Relaxed structures: Ba5Ge2Bi

One point defect at a time was put into Ba5Ge2Bi: Ba vacancy (14-fold site); Ba vacancy (8-fold site); Ba interstitial. The perfect cell has 32 atoms. Its lattice was held, and the atoms relaxed.

Ba5Ge2Bi (I4/mcm), relaxed in r2SCAN:
{"group": "I4/mcm", "cell": {"a": 8.886, "c": 16.28}, "sites": [["Ba", "4c", 0, 0, 0], ["Ba", "16l", 0.1732, 0.3268, 0.3622], ["Bi", "4a", 0, 0, 0.25], ["Ge", "8h", 0.1105, 0.3895, 0]]}

Ba5Ge2Bi (I4/mcm), relaxed in PBEsol:
{"group": "I4/mcm", "cell": {"a": 8.759, "c": 15.873}, "sites": [["Ba", "4c", 0, 0, 0], ["Ba", "16l", 0.1737, 0.3263, 0.3609], ["Bi", "4a", 0, 0, 0.25], ["Ge", "8h", 0.1104, 0.3896, 0]]}

A neutral Ba vacancy (14-fold site) in Ba5Ge2Bi (I4/mcm), 32-atom cell, relaxed in r2SCAN:
{"group": "C2/m", "cell": {"a": 12.567, "b": 16.28, "c": 12.567, "beta": 90.0}, "sites": [["Ba", "2b", 0, 0.5, 0], ["Ba", "2c", 0, 0, 0.5], ["Ba", "2d", 0, 0.5, 0.5], ["Ba", "8j", 0.0682, 0.3609, 0.2507], ["Ba", "8j", 0.071, 0.1271, 0.7684], ["Ba", "8j", 0.2336, 0.1278, 0.0685], ["Ba", "8j", 0.2495, 0.1391, 0.4288], ["Bi", "4g", 0, 0.2625, 0], ["Bi", "4h", 0, 0.2463, 0.5], ["Ge", "4i", 0.143, 0.5, 0.7483], ["Ge", "4i", 0.1452, 0, 0.2636], ["Ge", "4i", 0.2352, 0.5, 0.147], ["Ge", "4i", 0.2484, 0.5, 0.3588]]}

A neutral Ba vacancy (14-fold site) in Ba5Ge2Bi (I4/mcm), 32-atom cell, relaxed in PBEsol:
{"group": "C2/m", "cell": {"a": 12.387, "b": 15.873, "c": 12.387, "beta": 90.0}, "sites": [["Ba", "2b", 0, 0.5, 0], ["Ba", "2c", 0, 0, 0.5], ["Ba", "2d", 0, 0.5, 0.5], ["Ba", "8j", 0.068, 0.3589, 0.2516], ["Ba", "8j", 0.0714, 0.1289, 0.768], ["Ba", "8j", 0.2336, 0.1296, 0.0683], ["Ba", "8j", 0.2499, 0.3588, 0.5717], ["Bi", "4g", 0, 0.2634, 0], ["Bi", "4h", 0, 0.2451, 0.5], ["Ge", "4i", 0.1424, 0.5, 0.7489], ["Ge", "4i", 0.1453, 0, 0.2637], ["Ge", "4i", 0.2342, 0.5, 0.1476], ["Ge", "4i", 0.2483, 0.5, 0.3598]]}

A neutral Ba vacancy (8-fold site) in Ba5Ge2Bi (I4/mcm), 32-atom cell, relaxed in r2SCAN:
31
Lattice="-4.4432 4.4432 8.14 4.4432 -4.4432 8.14 8.8864 8.8864 0" pbc="T T T"
Ba 2.896 1.501 2.238
Ba 6.073 7.356 2.209
Bi -0.011 0.067 4.034
Bi 4.517 4.41 4.101
Ba 2.823 -1.62 5.787
Ba 5.989 1.545 5.809
Ba 6.013 10.456 5.848
Ba 1.721 2.965 5.937
Ba 2.805 7.248 5.932
Ba 7.22 5.967 5.954
Ge 5.31 -1.037 7.949
Ge 3.407 0.867 7.949
Ba 0.027 0.053 7.989
Ge -0.963 3.48 8.096
Ge 9.916 5.473 8.101
Ge 5.448 7.954 8.085
Ge 3.511 9.892 8.085
Ge 8.041 3.598 8.173
Ge 0.942 5.385 8.177
Ba 8.287 0.348 8.753
Ba 4.791 3.844 8.753
Ba 2.854 7.297 10.18
Ba 2.941 -1.502 10.296
Ba 7.356 6.073 10.349
Ba 5.988 10.431 10.34
Ba 1.501 2.896 10.378
Bi 0.067 -0.011 12.174
Bi 4.41 4.517 12.241
Ba 2.965 1.721 14.077
Ba 5.967 7.22 14.094
Ba 0.053 0.027 16.129

A neutral Ba vacancy (8-fold site) in Ba5Ge2Bi (I4/mcm), 32-atom cell, relaxed in PBEsol:
31
Lattice="-4.3794 4.3794 7.9365 4.3794 -4.3794 7.9365 8.7587 8.7587 0" pbc="T T T"
Ba 2.85 1.498 2.22
Ba 5.977 7.243 2.185
Bi -0.004 0.056 3.936
Bi 4.441 4.353 4.006
Ba 2.772 -1.607 5.616
Ba 5.913 1.534 5.64
Ba 2.76 7.139 5.737
Ba 5.921 10.3 5.673
Ba 1.675 2.919 5.773
Ba 7.137 5.896 5.778
Ge 5.234 -1.019 7.743
Ge 3.361 0.854 7.743
Ba 0.01 0.068 7.812
Ge -0.949 3.431 7.918
Ge 9.785 5.406 7.914
Ge 5.361 7.823 7.871
Ge 3.443 9.74 7.871
Ge 7.928 3.549 7.968
Ge 0.939 5.318 8.002
Ba 8.212 0.323 8.476
Ba 4.703 3.833 8.476
Ba 2.82 7.2 9.965
Ba 2.886 -1.493 10.066
Ba 7.243 5.977 10.121
Ba 5.89 10.269 10.106
Ba 1.498 2.85 10.156
Bi 0.056 -0.004 11.873
Bi 4.353 4.441 11.943
Ba 2.919 1.675 13.709
Ba 5.896 7.137 13.715
Ba 0.068 0.01 15.749

A neutral Ba interstitial in Ba5Ge2Bi (I4/mcm), 32-atom cell, relaxed in r2SCAN:
{"group": "Amm2", "cell": {"a": 12.567, "b": 12.567, "c": 16.28}, "sites": [["Ba", "2a", 0, 0, 0.4906], ["Ba", "4c", 0.1722, 0, 0.8805], ["Ba", "4c", 0.2117, 0, 0.6246], ["Ba", "4c", 0.3284, 0, 0.1037], ["Ba", "4c", 0.3343, 0, 0.3896], ["Ba", "4d", 0, 0.1651, 0.115], ["Ba", "4d", 0, 0.2222, 0.3704], ["Ba", "4e", 0.5, 0.1722, 0.6163], ["Ba", "4e", 0.5, 0.1735, 0.8969], ["Ba", "8f", 0.2572, 0.235, 0.2534], ["Bi", "8f", 0.2406, 0.2437, 0.4992], ["Ge", "4c", 0.106, 0, 0.2758], ["Ge", "4c", 0.3951, 0, 0.7625], ["Ge", "4d", 0, 0.1048, 0.7219], ["Ge", "4e", 0.5, 0.1088, 0.2422]]}

A neutral Ba interstitial in Ba5Ge2Bi (I4/mcm), 32-atom cell, relaxed in PBEsol:
{"group": "Amm2", "cell": {"a": 12.387, "b": 12.387, "c": 15.873}, "sites": [["Ba", "2a", 0, 0, 0.4927], ["Ba", "4c", 0.1705, 0, 0.8797], ["Ba", "4c", 0.2141, 0, 0.6232], ["Ba", "4c", 0.3249, 0, 0.1027], ["Ba", "4c", 0.3333, 0, 0.3902], ["Ba", "4d", 0, 0.1647, 0.114], ["Ba", "4d", 0, 0.2227, 0.371], ["Ba", "4e", 0.5, 0.1725, 0.6171], ["Ba", "4e", 0.5, 0.1766, 0.8988], ["Ba", "8f", 0.2562, 0.2353, 0.2535], ["Bi", "8f", 0.2417, 0.2448, 0.4994], ["Ge", "4c", 0.1066, 0, 0.2766], ["Ge", "4c", 0.3949, 0, 0.7661], ["Ge", "4d", 0, 0.1055, 0.7178], ["Ge", "4e", 0.5, 0.1087, 0.2406]]}
